Relaxed structures: CuBiW2O8

In CuBiW2O8, one W atom in 8 (site 2 of 2) was replaced by V or Mo. All runs used one cell of 48 atoms, in which the atoms and the lattice relaxed.

V substituting for W (site 2 of 2) in CuBiW2O8 (P1), 1 in 8, spin-polarized, relaxed in PBEsol:
48
Lattice="-5.1335 6.1433 0.0914 -7.2953 -2.1863 5.081 7.4649 4.0731 5.1659" pbc="T T T"
Cu -2.44 3.228 0.203
O -0.855 3.994 1.27
O -5.579 4.373 1.395
O -3.093 6.062 1.548
O -1.005 1.257 1.588
O -3.465 2.559 1.576
W -0.06 2.948 2.519
W -4.977 3.148 2.538
W -2.586 0.834 2.66
V -2.638 7.164 2.742
O -4.1 1.413 3.601
O 0.939 1.456 3.568
O -1.615 2.423 3.599
O -6.555 2.748 3.581
O 3.421 2.801 3.585
O -9.6 4.158 3.68
O 0.733 7.602 3.688
O -4.214 4.121 3.838
O 0.383 4.172 3.754
O 2.872 5.827 3.85
O -7.111 5.771 3.911
O -6.696 -0.005 3.963
O -1.93 6.192 3.957
Cu -5.054 0.801 5.034
Cu -0.407 6.943 4.98
Bi 2.331 3.99 5.128
Bi -2.34 4.07 5.118
Cu 0.199 1.005 5.185
Bi -12.302 3.997 5.183
Bi -7.75 3.979 5.277
O 1.767 1.878 6.274
O -2.927 2.231 6.431
O -5.841 3.844 6.512
O 4.164 3.909 6.52
O -5.805 0.402 6.639
O -0.483 3.881 6.66
O -3.495 5.273 6.734
O -5.944 6.553 6.705
O -1.032 6.569 6.694
O -8.414 5.544 6.784
O 1.537 5.611 6.765
W -2.332 1.003 7.579
W -2.616 7.007 7.647
W -5.08 4.847 7.793
W 0.037 5.094 7.851
O -4.113 6.463 8.733
O -1.558 5.543 8.795
O -1.541 1.979 8.869

Mo substituting for W (site 2 of 2) in CuBiW2O8 (P1), 1 in 8, relaxed in PBEsol:
48
Lattice="-5.2007 6.1733 0.0701 -7.316 -2.1515 5.1107 7.4912 4.0141 5.2067" pbc="T T T"
Cu -2.531 3.21 0.143
O -0.84 4.09 1.309
O -5.658 4.367 1.375
O -3.173 6.014 1.512
O -1.007 1.291 1.606
O -3.505 2.583 1.56
W -0.089 2.974 2.481
W -5.019 3.15 2.502
W -2.599 0.867 2.689
Mo -2.694 7.137 2.791
O -4.115 1.427 3.625
O 0.938 1.399 3.631
O -1.633 2.474 3.586
O -6.613 2.735 3.579
O 3.401 2.704 3.612
O -9.609 4.19 3.723
O 0.697 7.579 3.697
O -4.305 4.138 3.818
O 0.471 4.096 3.762
O 2.871 5.836 3.843
O -6.798 -0.061 3.897
O -7.15 5.829 3.89
O -1.916 6.084 3.997
Cu -5.083 0.81 5.045
Bi -7.248 -2.119 5.093
Cu -0.34 6.955 5.079
Bi -7.714 4.003 5.201
Bi -2.454 4.006 5.195
Bi 2.354 4.006 5.186
Cu 0.176 1.026 5.252
O 1.823 1.962 6.382
O -2.992 2.211 6.537
O -5.832 3.922 6.519
O -5.862 0.37 6.641
O -0.589 3.916 6.644
O 4.201 3.884 6.576
O -6.027 6.626 6.747
O -1.06 6.607 6.745
O -3.52 5.339 6.775
O -8.469 5.548 6.812
O 1.512 5.548 6.817
W -2.337 0.978 7.643
W -2.636 7.05 7.669
W -5.113 4.9 7.843
W -0.029 5.059 7.902
O -4.178 6.529 8.744
O -1.596 5.526 8.848
O -1.606 1.951 8.976
